Relaxed structures: VPd14Ga

One point defect at a time was put into VPd14Ga: Pd vacancy (site 5 of 5); V-on-Pd antisite (site 5 of 5); Ga-on-Pd antisite (site 5 of 5). The perfect cell has 32 atoms. Its lattice was held, and the atoms relaxed.

VPd14Ga (P4/mmm), relaxed in r2SCAN:
{"group": "P4/mmm", "cell": {"a": 5.523, "c": 7.705}, "sites": [["Ga", "1c", 0.5, 0.5, 0], ["Pd", "1b", 0, 0, 0.5], ["Pd", "1d", 0.5, 0.5, 0.5], ["Pd", "2e", 0, 0.5, 0.5], ["Pd", "2f", 0, 0.5, 0], ["Pd", "8r", 0.2483, 0.2483, 0.2402], ["V", "1a", 0, 0, 0]]}

VPd14Ga (P4/mmm), relaxed in PBEsol:
{"group": "P4/mmm", "cell": {"a": 5.47, "c": 7.677}, "sites": [["Ga", "1c", 0.5, 0.5, 0], ["Pd", "1b", 0, 0, 0.5], ["Pd", "1d", 0.5, 0.5, 0.5], ["Pd", "2e", 0, 0.5, 0.5], ["Pd", "2f", 0, 0.5, 0], ["Pd", "8r", 0.2483, 0.2483, 0.2417], ["V", "1a", 0, 0, 0]]}

A neutral Pd vacancy (site 5 of 5) in VPd14Ga (P4/mmm), 32-atom cell, relaxed in r2SCAN:
31
Lattice="-5.5231 5.5231 0 -5.5231 -5.5231 0 5.5231 0 7.7054" pbc="T T T"
Pd -2.805 0.028 0.009
V -5.432 0.091 0.021
Pd -5.495 2.718 0.009
Ga -2.825 2.698 0.029
Pd -5.247 -3.046 0.091
Pd -8.569 0.276 0.091
Pd -6.91 -1.387 1.603
Pd -1.388 -1.388 1.83
Pd -4.161 -1.396 1.855
Pd -1.292 1.331 1.858
Pd -6.919 1.362 1.855
Pd -4.142 1.381 1.922
Pd -4.192 4.231 1.858
Pd -2.791 -5.5 3.795
Pd -5.5 -2.791 3.795
Pd -5.573 -0.05 3.805
Pd -2.711 2.812 3.801
Pd -2.763 -2.763 3.854
Pd -0.046 -2.718 3.858
Pd -2.718 -0.046 3.858
Pd -0.009 -0.009 3.873
Pd -4.156 1.367 5.651
Pd 1.369 1.369 5.802
Pd -1.364 -4.13 5.875
Pd -4.13 -1.364 5.875
Pd 1.347 -1.389 5.879
Pd -1.389 1.347 5.879
Pd -1.36 4.163 5.856
Pd -1.375 -1.375 6.169
Ga -2.695 2.828 7.693
V -0.023 5.5 7.664

A neutral Pd vacancy (site 5 of 5) in VPd14Ga (P4/mmm), 32-atom cell, relaxed in PBEsol:
31
Lattice="-5.4697 5.4697 0 -5.4697 -5.4697 0 5.4697 0 7.6774" pbc="T T T"
Ga -2.711 -2.711 0.011
Pd -2.769 0.018 0.013
V -5.415 0.055 0.018
Pd -5.452 2.701 0.013
Ga -2.754 2.716 0.02
Pd -5.299 -2.916 0.06
Pd -8.386 0.171 0.06
Pd -6.84 -1.37 1.714
Pd -1.371 -1.371 1.847
Pd -4.112 -1.395 1.864
Pd -1.275 1.324 1.86
Pd -6.865 1.358 1.864
Pd -4.103 1.367 1.895
Pd -4.146 4.194 1.86
Pd -2.762 -5.449 3.797
Pd -5.449 -2.762 3.797
Pd -2.739 -2.739 3.833
Pd -0.022 -2.712 3.837
Pd -5.503 -0.034 3.805
Pd -2.712 -0.022 3.837
Pd -0.002 -0.002 3.847
Pd -2.701 2.768 3.806
Pd -4.117 1.353 5.702
Pd -1.36 -4.099 5.833
Pd -4.099 -1.36 5.833
Pd 1.347 -1.369 5.836
Pd -1.369 1.347 5.836
Pd 1.357 1.357 5.788
Pd -1.35 4.119 5.835
Pd -1.362 -1.362 5.98
V -5.472 -0.003 7.65

A neutral V-on-Pd antisite (site 5 of 5) in VPd14Ga (P4/mmm), 32-atom cell, relaxed in r2SCAN:
32
Lattice="-5.5231 5.5231 0 -5.5231 -5.5231 0 5.5231 0 7.7054" pbc="T T T"
Pd -2.809 0.032 0.007
Pd -5.491 2.714 0.007
Ga -2.806 2.717 0.018
Pd -5.281 -2.996 0.055
Pd -8.519 0.242 0.055
Pd -6.895 -1.372 1.634
Pd -1.366 -1.366 1.808
Pd -4.126 -1.434 1.867
Pd -1.292 1.345 1.856
Pd -6.958 1.397 1.867
Pd -4.159 1.364 1.905
Pd -4.178 4.231 1.856
V -4.155 -4.155 2.228
Pd -5.528 -2.757 3.808
Pd -2.763 -2.763 3.842
Pd -0.032 -2.725 3.848
Pd -8.28 -0.005 3.808
Pd -5.555 -0.032 3.801
Pd -2.725 -0.032 3.848
Pd 0.009 0.009 3.848
Pd -2.738 2.785 3.803
Pd -4.163 1.36 5.674
Pd 1.367 1.367 5.816
Pd -1.37 -4.13 5.867
Pd -4.13 -1.37 5.867
Pd 1.349 -1.392 5.859
Pd -1.392 1.349 5.859
Pd -1.367 4.156 5.863
Pd -1.377 -1.377 6.074
V -0.048 5.475 7.597
V 0.057 0.057 7.685
Ga -2.694 2.829 7.652

A neutral V-on-Pd antisite (site 5 of 5) in VPd14Ga (P4/mmm), 32-atom cell, relaxed in PBEsol:
32
Lattice="-5.4697 5.4697 0 -5.4697 -5.4697 0 5.4697 0 7.6774" pbc="T T T"
Pd -5.301 -2.894 0.038
Pd -2.769 0.023 0.009
Pd -8.364 0.169 0.038
Pd -5.446 2.701 0.009
Ga -2.749 2.721 0.018
Pd -6.83 -1.36 1.722
Pd -1.354 -1.354 1.826
Pd -4.085 -1.424 1.868
Pd -1.281 1.334 1.858
Pd -6.894 1.385 1.868
Pd -4.118 1.352 1.887
Pd -4.136 4.189 1.858
V -4.113 -4.113 2.166
Pd -5.474 -2.731 3.806
Pd -2.742 -2.742 3.829
Pd -0.019 -2.713 3.831
Pd -8.201 -0.004 3.806
Pd -5.489 -0.019 3.8
Pd -2.713 -0.019 3.831
Pd 0.014 0.014 3.829
Pd -2.722 2.748 3.802
Pd -4.122 1.348 5.706
Pd -1.362 -4.095 5.83
Pd -4.095 -1.362 5.83
Pd 1.343 -1.37 5.818
Pd -1.37 1.343 5.818
Pd 1.355 1.355 5.803
Pd -1.355 4.114 5.83
Pd -1.361 -1.361 5.947
Ga -2.687 2.783 7.624
V -0.042 5.428 7.583
V 0.025 0.025 7.671

A neutral Ga-on-Pd antisite (site 5 of 5) in VPd14Ga (P4/mmm), 32-atom cell, relaxed in r2SCAN:
32
Lattice="-5.5231 5.5231 0 -5.5231 -5.5231 0 5.5231 0 7.7054" pbc="T T T"
Ga -2.811 2.712 0.02
Pd -5.255 -3.018 0.067
Pd -8.541 0.268 0.067
Pd -6.895 -1.372 1.617
Pd -1.376 -1.376 1.805
Pd -4.137 -1.401 1.855
Pd -1.324 1.348 1.851
Pd -6.924 1.386 1.855
Pd -4.152 1.371 1.9
Pd -4.175 4.199 1.851
Ga -4.164 -4.164 2.183
Pd -5.533 -2.756 3.826
Pd -0.036 -2.729 3.845
Pd -8.279 -0.01 3.826
Pd -5.555 -0.032 3.799
Pd -2.729 -0.036 3.845
Pd -2.731 2.792 3.802
Pd -2.741 -2.741 3.872
Pd -0.033 -0.033 3.889
Pd -4.157 1.366 5.652
Pd 1.367 1.367 5.805
Pd -1.358 4.165 5.841
Pd -1.36 -4.131 5.872
Pd -4.131 -1.36 5.872
Pd 1.345 -1.393 5.864
Pd -1.393 1.345 5.864
Pd -1.384 -1.384 6.121
Ga -2.67 2.853 7.619
V -0.053 5.471 7.605
Pd 2.717 0.031 7.701
V 0.069 0.069 7.698
Pd 0.031 2.717 7.701

A neutral Ga-on-Pd antisite (site 5 of 5) in VPd14Ga (P4/mmm), 32-atom cell, relaxed in PBEsol:
32
Lattice="-5.4697 5.4697 0 -5.4697 -5.4697 0 5.4697 0 7.6774" pbc="T T T"
Pd -5.287 -2.908 0.046
Pd -2.768 0.025 0
Pd -8.378 0.183 0.046
Pd -5.445 2.701 0
Ga -2.749 2.721 0.019
Pd -6.829 -1.359 1.712
Pd -1.361 -1.361 1.824
Pd -4.093 -1.397 1.86
Pd -1.313 1.338 1.856
Pd -6.867 1.377 1.86
Pd -4.114 1.356 1.884
Pd -4.132 4.157 1.856
Ga -4.121 -4.121 2.122
Pd -5.478 -2.731 3.822
Pd -0.021 -2.717 3.83
Pd -8.201 -0.008 3.822
Pd -5.489 -0.019 3.799
Pd -2.717 -0.021 3.83
Pd -2.717 2.753 3.803
Pd -2.719 -2.719 3.856
Pd -0.025 -0.025 3.867
Pd -4.117 1.353 5.69
Pd -1.355 -4.096 5.833
Pd -4.096 -1.355 5.833
Pd 1.342 -1.372 5.824
Pd -1.372 1.342 5.824
Pd 1.356 1.356 5.793
Pd -1.347 4.123 5.815
Pd -1.368 -1.368 5.981
Ga -2.665 2.804 7.597
V -0.042 5.427 7.581
V 0.034 0.034 7.676
